Relaxed structures: Hf2Zr4B3C

In Hf2Zr4B3C, every Hf atom was replaced by Ti or Nb. Each began in the structure of Hf2Zr4B3C, and the atoms and the lattice relaxed within its symmetry.

Hf2Zr4B3C (C2), relaxed in PBEsol (our DFT code):
{"group": "C2", "cell": {"a": 5.834, "b": 10.052, "c": 5.826, "beta": 109.63}, "sites": [["B", "2a", 0, 0.086, 0], ["B", "2a", 0, 0.4115, 0], ["B", "2b", 0, 0.913, 0.5], ["C", "2b", 0, 0.5861, 0.5], ["Hf", "4c", 0.2426, 0.7459, 0.7465], ["Zr", "4c", 0.2437, 0.4247, 0.7446], ["Zr", "4c", 0.2451, 0.5811, 0.2549]]}

Hf2Zr4B3C (C2), relaxed in r2SCAN+SOC (our DFT code):
{"group": "C2", "cell": {"a": 5.889, "b": 10.142, "c": 5.881, "beta": 109.64}, "sites": [["B", "2a", 0, 0.0865, 0], ["B", "2a", 0, 0.4113, 0], ["B", "2b", 0, 0.9122, 0.5], ["C", "2b", 0, 0.5865, 0.5], ["Hf", "4c", 0.2432, 0.7462, 0.7464], ["Zr", "4c", 0.2441, 0.426, 0.7454], ["Zr", "4c", 0.2456, 0.5795, 0.2544]]}

Hf2Zr4B3C (C2), relaxed in TM (VASP):
{"group": "C2", "cell": {"a": 5.855, "b": 10.067, "c": 5.848, "beta": 109.65}, "sites": [["B", "2a", 0, 0.086, 0], ["B", "2a", 0, 0.4115, 0], ["B", "2b", 0, 0.9129, 0.5], ["C", "2b", 0, 0.5865, 0.5], ["Hf", "4c", 0.2429, 0.7461, 0.7465], ["Zr", "4c", 0.2441, 0.4244, 0.7451], ["Zr", "4c", 0.2456, 0.5811, 0.2544]]}

Hf2Zr4B3C (C2), relaxed in HSE06 (our DFT code):
{"group": "C2", "cell": {"a": 5.875, "b": 10.135, "c": 5.868, "beta": 109.37}, "sites": [["B", "2a", 0, 0.0855, 0], ["B", "2a", 0, 0.4124, 0], ["B", "2b", 0, 0.9129, 0.5], ["C", "2b", 0, 0.5858, 0.5], ["Hf", "4c", 0.2436, 0.7466, 0.7468], ["Zr", "4c", 0.2436, 0.4268, 0.745], ["Zr", "4c", 0.2458, 0.5784, 0.254]]}

Hf2Zr4B3C (C2), relaxed in WC (SIESTA):
{"group": "C2", "cell": {"a": 5.841, "b": 10.061, "c": 5.834, "beta": 109.64}, "sites": [["B", "2a", 0, 0.086, 0], ["B", "2a", 0, 0.4116, 0], ["B", "2b", 0, 0.913, 0.5], ["C", "2b", 0, 0.5862, 0.5], ["Hf", "4c", 0.2428, 0.746, 0.7466], ["Zr", "4c", 0.244, 0.4244, 0.7449], ["Zr", "4c", 0.2454, 0.5812, 0.2546]]}

Ti2Zr4B3C (C2), relaxed in PBEsol (our DFT code):
{"group": "C2", "cell": {"a": 5.755, "b": 9.76, "c": 5.757, "beta": 112.01}, "sites": [["B", "2a", 0, 0.095, 0], ["B", "2a", 0, 0.4035, 0], ["B", "2b", 0, 0.9062, 0.5], ["C", "2b", 0, 0.5912, 0.5], ["Ti", "4c", 0.2406, 0.7447, 0.7423], ["Zr", "4c", 0.2436, 0.5847, 0.2554], ["Zr", "4c", 0.246, 0.4227, 0.7466]]}

Ti2Zr4B3C (C2), relaxed in r2SCAN+SOC (our DFT code):
{"group": "C2", "cell": {"a": 5.813, "b": 9.843, "c": 5.815, "beta": 111.83}, "sites": [["B", "2a", 0, 0.095, 0], ["B", "2a", 0, 0.4038, 0], ["B", "2b", 0, 0.9057, 0.5], ["C", "2b", 0, 0.591, 0.5], ["Ti", "4c", 0.2412, 0.7451, 0.7425], ["Zr", "4c", 0.244, 0.583, 0.2552], ["Zr", "4c", 0.2463, 0.4241, 0.7474]]}

Ti2Zr4B3C (C2), relaxed in TM (VASP):
{"group": "C2", "cell": {"a": 5.779, "b": 9.79, "c": 5.782, "beta": 111.79}, "sites": [["B", "2a", 0, 0.0946, 0], ["B", "2a", 0, 0.4039, 0], ["B", "2b", 0, 0.9065, 0.5], ["C", "2b", 0, 0.5909, 0.5], ["Ti", "4c", 0.2412, 0.7452, 0.7427], ["Zr", "4c", 0.2442, 0.5843, 0.2549], ["Zr", "4c", 0.2462, 0.4226, 0.7469]]}

Ti2Zr4B3C (C2), relaxed in HSE06 (our DFT code):
{"group": "C2", "cell": {"a": 5.786, "b": 9.827, "c": 5.789, "beta": 112.16}, "sites": [["B", "2a", 0, 0.0954, 0], ["B", "2a", 0, 0.404, 0], ["B", "2b", 0, 0.9052, 0.5], ["C", "2b", 0, 0.5916, 0.5], ["Ti", "4c", 0.2419, 0.7451, 0.7429], ["Zr", "4c", 0.2442, 0.5826, 0.2549], ["Zr", "4c", 0.2463, 0.4242, 0.7477]]}

Ti2Zr4B3C (C2), relaxed in WC (SIESTA):
{"group": "C2", "cell": {"a": 5.762, "b": 9.771, "c": 5.764, "beta": 111.97}, "sites": [["B", "2a", 0, 0.0946, 0], ["B", "2a", 0, 0.4038, 0], ["B", "2b", 0, 0.9065, 0.5], ["C", "2b", 0, 0.5912, 0.5], ["Ti", "4c", 0.2409, 0.7448, 0.7425], ["Zr", "4c", 0.244, 0.5848, 0.255], ["Zr", "4c", 0.2462, 0.4223, 0.7467]]}

Nb2Zr4B3C (C2), relaxed in PBEsol (our DFT code):
{"group": "C2", "cell": {"a": 5.789, "b": 9.829, "c": 5.777, "beta": 111.52}, "sites": [["B", "2a", 0, 0.092, 0], ["B", "2a", 0, 0.408, 0], ["B", "2b", 0, 0.9089, 0.5], ["C", "2b", 0, 0.588, 0.5], ["Nb", "4c", 0.2433, 0.7462, 0.745], ["Zr", "4c", 0.2443, 0.4231, 0.7461], ["Zr", "4c", 0.2444, 0.5823, 0.2555]]}

Nb2Zr4B3C (C2), relaxed in r2SCAN+SOC (our DFT code):
{"group": "C2", "cell": {"a": 5.848, "b": 9.919, "c": 5.835, "beta": 111.58}, "sites": [["B", "2a", 0, 0.0928, 0], ["B", "2a", 0, 0.4076, 0], ["B", "2b", 0, 0.9081, 0.5], ["C", "2b", 0, 0.588, 0.5], ["Nb", "4c", 0.2439, 0.7466, 0.7451], ["Zr", "4c", 0.2444, 0.5805, 0.2554], ["Zr", "4c", 0.2445, 0.4246, 0.7466]]}

Nb2Zr4B3C (C2), relaxed in TM (VASP):
{"group": "C2", "cell": {"a": 5.81, "b": 9.86, "c": 5.799, "beta": 111.51}, "sites": [["B", "2a", 0, 0.0919, 0], ["B", "2a", 0, 0.4081, 0], ["B", "2b", 0, 0.9089, 0.5], ["C", "2b", 0, 0.5879, 0.5], ["Nb", "4c", 0.2437, 0.7465, 0.7453], ["Zr", "4c", 0.2446, 0.4229, 0.7465], ["Zr", "4c", 0.2449, 0.5821, 0.2551]]}

Nb2Zr4B3C (C2), relaxed in HSE06 (our DFT code):
{"group": "C2", "cell": {"a": 5.818, "b": 9.894, "c": 5.801, "beta": 111.39}, "sites": [["B", "2a", 0, 0.0932, 0], ["B", "2a", 0, 0.4073, 0], ["B", "2b", 0, 0.9078, 0.5], ["C", "2b", 0, 0.5882, 0.5], ["Nb", "4c", 0.2438, 0.7467, 0.7452], ["Zr", "4c", 0.2444, 0.5794, 0.2553], ["Zr", "4c", 0.2445, 0.4256, 0.7465]]}

Nb2Zr4B3C (C2), relaxed in WC (SIESTA):
{"group": "C2", "cell": {"a": 5.797, "b": 9.848, "c": 5.787, "beta": 111.49}, "sites": [["B", "2a", 0, 0.0917, 0], ["B", "2a", 0, 0.4082, 0], ["B", "2b", 0, 0.9093, 0.5], ["C", "2b", 0, 0.5878, 0.5], ["Nb", "4c", 0.2435, 0.7463, 0.745], ["Zr", "4c", 0.2445, 0.4228, 0.7463], ["Zr", "4c", 0.2446, 0.5824, 0.2552]]}

Ti2Zr4B3C (C2), held on the lattice of Hf2Zr4B3C, relaxed in r2SCAN (our DFT code):
{"group": "C2", "cell": {"a": 5.89, "b": 10.148, "c": 5.881, "beta": 109.61}, "sites": [["B", "2a", 0, 0.096, 0], ["B", "2a", 0, 0.4031, 0], ["B", "2b", 0, 0.9046, 0.5], ["C", "2b", 0, 0.5907, 0.5], ["Ti", "4c", 0.24, 0.7455, 0.7411], ["Zr", "4c", 0.2437, 0.5782, 0.2551], ["Zr", "4c", 0.2462, 0.4291, 0.7473]]}

Ti2Zr4B3C (C2), held on the lattice of Hf2Zr4B3C, relaxed in PBEsol (our DFT code):
{"group": "C2", "cell": {"a": 5.833, "b": 10.052, "c": 5.826, "beta": 109.63}, "sites": [["B", "2a", 0, 0.0963, 0], ["B", "2a", 0, 0.4022, 0], ["B", "2b", 0, 0.9051, 0.5], ["C", "2b", 0, 0.5911, 0.5], ["Ti", "4c", 0.239, 0.7449, 0.7404], ["Zr", "4c", 0.2433, 0.5797, 0.2553], ["Zr", "4c", 0.2461, 0.428, 0.7465]]}

Ti2Zr4B3C (C2), held on the lattice of Hf2Zr4B3C, relaxed in r2SCAN+SOC (our DFT code):
{"group": "C2", "cell": {"a": 5.889, "b": 10.142, "c": 5.881, "beta": 109.64}, "sites": [["B", "2a", 0, 0.0959, 0], ["B", "2a", 0, 0.4031, 0], ["B", "2b", 0, 0.9045, 0.5], ["C", "2b", 0, 0.5907, 0.5], ["Ti", "4c", 0.2402, 0.7455, 0.7412], ["Zr", "4c", 0.2437, 0.5783, 0.2551], ["Zr", "4c", 0.2463, 0.429, 0.7474]]}

Ti2Zr4B3C (C2), held on the lattice of Hf2Zr4B3C, relaxed in TM (VASP):
{"group": "C2", "cell": {"a": 5.855, "b": 10.068, "c": 5.849, "beta": 109.65}, "sites": [["B", "2a", 0, 0.0959, 0], ["B", "2a", 0, 0.4027, 0], ["B", "2b", 0, 0.9055, 0.5], ["C", "2b", 0, 0.5908, 0.5], ["Ti", "4c", 0.24, 0.7455, 0.7415], ["Zr", "4c", 0.244, 0.5798, 0.2549], ["Zr", "4c", 0.2462, 0.4273, 0.7469]]}

Ti2Zr4B3C (C2), held on the lattice of Hf2Zr4B3C, relaxed in HSE06 (our DFT code):
{"group": "C2", "cell": {"a": 5.877, "b": 10.134, "c": 5.868, "beta": 109.37}, "sites": [["B", "2a", 0, 0.0964, 0], ["B", "2a", 0, 0.4033, 0], ["B", "2b", 0, 0.9038, 0.5], ["C", "2b", 0, 0.5909, 0.5], ["Ti", "4c", 0.2407, 0.7461, 0.7417], ["Zr", "4c", 0.2438, 0.5769, 0.2547], ["Zr", "4c", 0.2462, 0.4297, 0.7477]]}

Ti2Zr4B3C (C2), held on the lattice of Hf2Zr4B3C, relaxed in WC (SIESTA):
{"group": "C2", "cell": {"a": 5.841, "b": 10.061, "c": 5.835, "beta": 109.64}, "sites": [["B", "2a", 0, 0.0957, 0], ["B", "2a", 0, 0.4027, 0], ["B", "2b", 0, 0.9056, 0.5], ["C", "2b", 0, 0.5912, 0.5], ["Ti", "4c", 0.2392, 0.745, 0.7407], ["Zr", "4c", 0.2438, 0.5799, 0.2549], ["Zr", "4c", 0.2463, 0.4275, 0.7466]]}
